Crystal record: Ta3WMo2 (Amm2)

This crystal was modelled from W2Mo (Fmmm; itself made from W by substitution) by replacing 75% of the W by Ta in an ordered pattern.

Structure relaxed by r2SCAN in the program VASP. Relaxed separately: PBEsol (GPAW) and the machine-learned potential SevenNet-0.

Computing times, on virtual CPUs of a shared server
Method | k-points | One run
r2SCAN (VASP) | 11×8×8 | not given
r2SCAN (GPAW) | 11×8×8 | 4.9 min on 8 CPUs
PBEsol (GPAW) | 11×8×8 | 3 min on 4 CPUs
SevenNet-0 | n/a | under 1 s on 1 CPU
One run is the wall time to compute the 6-atom cell from scratch, at fixed geometry with those k-points, plus any analysis of its bands, orbitals and charges, which differs between methods.

The density of states is a broadened average over interpolated bands, and can be 20% or more from the value at the Fermi level itself.

The crystal is orthorhombic (Amm2). Its primitive cell in POSCAR format:
Ta3WMo2
1.0
-3.2077 0 0
0 4.6438 0
0 2.3219 -6.7634
Mo Ta W
2 3 1
Direct
0 0.9972 0.0057
0.5 0.5003 0.9994
0 0.666 0.668
0.5 0.1629 0.6742
0 0.337 0.326
0.5 0.8367 0.3266

Formation energy (eV/atom): r2SCAN gives −0.089, PBEsol gives −0.089, SevenNet-0 gives −0.199
Volume per atom (Å³): r2SCAN gives 16.79, PBEsol gives 16.44, SevenNet-0 gives 17.07
Bulk modulus (GPa): SevenNet-0 gives 230
Density of states within 0.4 eV of E_F (states/eV per atom): r2SCAN gives 0.67, PBEsol gives 0.68

It has no band gap in r2SCAN, and the states at the Fermi level are mainly Ta d and Mo d.

At 0 K, SevenNet-0 finds no imaginary vibration in a supercell of 48 atoms. Its r2SCAN energy of mixing from W2Mo and Ta2Mo in the Fmmm structure is −33 meV/atom.